Relaxed structures: Ba3CaSe4

In Ba3CaSe4, a fraction x of the Ba atoms was replaced by Sr. Every composition used one cell of 8 atoms with 3 of these sites, and the atoms and the lattice relaxed.

Ba3CaSe4 (Cmmm), relaxed in LDA (our DFT code):
{"group": "Cmmm", "cell": {"a": 8.947, "b": 12.643, "c": 4.473}, "sites": [["Ba", "2a", 0, 0, 0], ["Ba", "4f", 0.25, 0.25, 0.5], ["Ca", "2b", 0, 0.5, 0], ["Se", "4h", 0.2329, 0.5, 0.5], ["Se", "4i", 0, 0.2595, 0]]}

Ba3CaSe4 (Cmmm), relaxed in SCAN+rVV10 (VASP):
{"group": "Cmmm", "cell": {"a": 9.136, "b": 12.901, "c": 4.563}, "sites": [["Ba", "2a", 0, 0, 0], ["Ba", "4f", 0.25, 0.25, 0.5], ["Ca", "2b", 0, 0.5, 0], ["Se", "4h", 0.2335, 0.5, 0.5], ["Se", "4i", 0, 0.2594, 0]]}

Ba3CaSe4 (Cmmm), relaxed in PBEsol0+SOC (our DFT code):
{"group": "Cmmm", "cell": {"a": 9.061, "b": 12.805, "c": 4.53}, "sites": [["Ba", "2a", 0, 0, 0], ["Ba", "4f", 0.25, 0.25, 0.5], ["Ca", "2b", 0, 0.5, 0], ["Se", "4h", 0.234, 0.5, 0.5], ["Se", "4i", 0, 0.2588, 0]]}

Ba2SrCaSe4 (Cmmm), relaxed in PBEsol (Quantum ESPRESSO):
{"group": "Cmmm", "cell": {"a": 8.958, "b": 12.661, "c": 4.481}, "sites": [["Ba", "4f", 0.25, 0.25, 0.5], ["Ca", "2b", 0, 0.5, 0], ["Se", "4h", 0.2421, 0.5, 0.5], ["Se", "4i", 0, 0.2548, 0], ["Sr", "2a", 0, 0, 0]]}

Ba2SrCaSe4 (Cmmm), relaxed in r2SCAN (our DFT code):
{"group": "Cmmm", "cell": {"a": 9.07, "b": 12.817, "c": 4.536}, "sites": [["Ba", "4f", 0.25, 0.25, 0.5], ["Ca", "2b", 0, 0.5, 0], ["Se", "4h", 0.2423, 0.5, 0.5], ["Se", "4i", 0, 0.2547, 0], ["Sr", "2a", 0, 0, 0]]}

Ba2SrCaSe4 (Cmmm), relaxed in LDA (our DFT code):
{"group": "Cmmm", "cell": {"a": 8.85, "b": 12.506, "c": 4.427}, "sites": [["Ba", "4f", 0.25, 0.25, 0.5], ["Ca", "2b", 0, 0.5, 0], ["Se", "4h", 0.2418, 0.5, 0.5], ["Se", "4i", 0, 0.255, 0], ["Sr", "2a", 0, 0, 0]]}

Ba2SrCaSe4 (Cmmm), relaxed in SCAN+rVV10 (VASP):
{"group": "Cmmm", "cell": {"a": 9.023, "b": 12.759, "c": 4.518}, "sites": [["Ba", "4f", 0.25, 0.25, 0.5], ["Ca", "2b", 0, 0.5, 0], ["Se", "4h", 0.2422, 0.5, 0.5], ["Se", "4i", 0, 0.2547, 0], ["Sr", "2a", 0, 0, 0]]}

Ba2SrCaSe4 (Cmmm), relaxed in PBEsol0+SOC (our DFT code):
{"group": "Cmmm", "cell": {"a": 8.962, "b": 12.665, "c": 4.482}, "sites": [["Ba", "4f", 0.25, 0.25, 0.5], ["Ca", "2b", 0, 0.5, 0], ["Se", "4h", 0.2425, 0.5, 0.5], ["Se", "4i", 0, 0.2545, 0], ["Sr", "2a", 0, 0, 0]]}

BaSr2CaSe4 (Cmmm), relaxed in PBEsol (Quantum ESPRESSO):
{"group": "Cmmm", "cell": {"a": 8.784, "b": 12.413, "c": 4.386}, "sites": [["Ba", "2a", 0, 0, 0], ["Ca", "2b", 0, 0.5, 0], ["Se", "4h", 0.232, 0.5, 0.5], ["Se", "4i", 0, 0.259, 0], ["Sr", "4f", 0.25, 0.25, 0.5]]}

BaSr2CaSe4 (Cmmm), relaxed in SCAN+rVV10 (VASP):
{"group": "Cmmm", "cell": {"a": 8.86, "b": 12.519, "c": 4.423}, "sites": [["Ba", "2a", 0, 0, 0], ["Ca", "2b", 0, 0.5, 0], ["Se", "4h", 0.2323, 0.5, 0.5], ["Se", "4i", 0, 0.2588, 0], ["Sr", "4f", 0.25, 0.25, 0.5]]}

BaSr2CaSe4 (Cmmm), relaxed in PBEsol0+SOC (our DFT code):
{"group": "Cmmm", "cell": {"a": 8.792, "b": 12.424, "c": 4.389}, "sites": [["Ba", "2a", 0, 0, 0], ["Ca", "2b", 0, 0.5, 0], ["Se", "4h", 0.2328, 0.5, 0.5], ["Se", "4i", 0, 0.2586, 0], ["Sr", "4f", 0.25, 0.25, 0.5]]}

Sr3CaSe4 (Cmmm), relaxed in HSE06 (our DFT code):
{"group": "Cmmm", "cell": {"a": 8.758, "b": 12.383, "c": 4.378}, "sites": [["Ca", "2b", 0, 0.5, 0], ["Se", "4h", 0.2418, 0.5, 0.5], ["Se", "4i", 0, 0.2542, 0], ["Sr", "2a", 0, 0, 0], ["Sr", "4f", 0.25, 0.25, 0.5]]}

Sr3CaSe4 (Cmmm), relaxed in PBEsol (Quantum ESPRESSO):
{"group": "Cmmm", "cell": {"a": 8.651, "b": 12.233, "c": 4.326}, "sites": [["Ca", "2b", 0, 0.5, 0], ["Se", "4h", 0.2414, 0.5, 0.5], ["Se", "4i", 0, 0.2544, 0], ["Sr", "2a", 0, 0, 0], ["Sr", "4f", 0.25, 0.25, 0.5]]}

Sr3CaSe4 (Cmmm), relaxed in r2SCAN (our DFT code):
{"group": "Cmmm", "cell": {"a": 8.759, "b": 12.385, "c": 4.379}, "sites": [["Ca", "2b", 0, 0.5, 0], ["Se", "4h", 0.2415, 0.5, 0.5], ["Se", "4i", 0, 0.2543, 0], ["Sr", "2a", 0, 0, 0], ["Sr", "4f", 0.25, 0.25, 0.5]]}

Sr3CaSe4 (Cmmm), relaxed in SCAN+rVV10 (VASP):
{"group": "Cmmm", "cell": {"a": 8.728, "b": 12.342, "c": 4.364}, "sites": [["Ca", "2b", 0, 0.5, 0], ["Se", "4h", 0.2414, 0.5, 0.5], ["Se", "4i", 0, 0.2544, 0], ["Sr", "2a", 0, 0, 0], ["Sr", "4f", 0.25, 0.25, 0.5]]}

Sr3CaSe4 (Cmmm), relaxed in PBEsol0+SOC (our DFT code):
{"group": "Cmmm", "cell": {"a": 8.661, "b": 12.247, "c": 4.33}, "sites": [["Ca", "2b", 0, 0.5, 0], ["Se", "4h", 0.2418, 0.5, 0.5], ["Se", "4i", 0, 0.2542, 0], ["Sr", "2a", 0, 0, 0], ["Sr", "4f", 0.25, 0.25, 0.5]]}
